Relaxed structures: NdScO3

Films of NdScO3 with (001) faces were cut to different thicknesses. Each has the bulk's composition, and bare surfaces. The in-plane lattice was held at the bulk's, and all atoms relaxed.

NdScO3 (Pnma), spin-polarized, relaxed in PBEsol:
{"group": "Pnma", "cell": {"a": 5.747, "b": 7.927, "c": 5.533}, "sites": [["Nd", "4c", 0.0561, 0.25, 0.4867], ["O", "4c", 0.0441, 0.75, 0.1123], ["O", "8d", 0.1958, 0.5587, 0.6951], ["Sc", "4a", 0, 0, 0]]}
